Relaxed structures: HoTlSe2

Films of HoTlSe2 with (11-20) faces were cut to different thicknesses. Each has the bulk's composition, and bare surfaces. The in-plane lattice was held at the bulk's, and all atoms relaxed.

The (11-20) surface of HoTlSe2 (R-3m), 4.1 Å film, spin-polarized, relaxed in PBEsol:
8
Lattice="7.8537 -0.0001 0 -2.1615 6.8012 0 0 0 15.0601" pbc="T T F"
Se 1.701 1.484 6.464
Tl -1.081 3.401 6.53
Se 3.991 5.317 6.464
Ho 3.927 0 7.081
Ho 2.846 3.401 7.979
Tl 0 0 8.531
Se 5.072 1.917 8.596
Se 0.62 4.884 8.596
